Relaxed structures: CdO

Films of CdO with (110) faces were cut to different thicknesses. Each has the bulk's composition, and bare surfaces. The in-plane lattice was held at the bulk's, and all atoms relaxed.

The (110) surface of CdO (Fm-3m), 5.1 Å film, relaxed in PBE (Quantum ESPRESSO):
6
Lattice="3.3793 0 0 0 4.779 0 0 0 16.382" pbc="T T F"
O 1.69 0 6.602
Cd 1.69 2.39 6.567
Cd 0 0 8.191
O 0 2.39 8.191
O 1.69 0 9.78
Cd 1.69 2.39 9.815

The (110) surface of CdO (Fm-3m), 6.8 Å film, relaxed in PBE (Quantum ESPRESSO):
8
Lattice="3.3793 0 0 0 4.779 0 0 0 18.073" pbc="T T F"
O 1.69 0 6.596
Cd 1.69 2.39 6.605
Cd 0 0 8.098
O 0 2.39 8.137
O 1.69 0 9.936
Cd 1.69 2.39 9.975
Cd 0 0 11.468
O 0 2.39 11.477

The (110) surface of CdO (Fm-3m), 8.5 Å film, relaxed in PBE (Quantum ESPRESSO):
10
Lattice="3.3793 0 0 0 4.779 0 0 0 19.764" pbc="T T F"
O 1.69 0 6.6
Cd 1.69 2.39 6.587
Cd 0 0 8.138
O 0 2.39 8.161
O 1.69 0 9.882
Cd 1.69 2.39 9.882
Cd 0 0 11.626
O 0 2.39 11.603
O 1.69 0 13.164
Cd 1.69 2.39 13.177

The (110) surface of CdO (Fm-3m), 10.1 Å film, relaxed in PBE (Quantum ESPRESSO):
12
Lattice="3.3793 0 0 0 4.779 0 0 0 21.455" pbc="T T F"
O 1.69 0 6.596
Cd 1.69 2.39 6.593
Cd 0 0 8.12
O 0 2.39 8.148
O 1.69 0 9.908
Cd 1.69 2.39 9.916
Cd 0 0 11.539
O 0 2.39 11.547
O 1.69 0 13.307
Cd 1.69 2.39 13.335
Cd 0 0 14.862
O 0 2.39 14.859
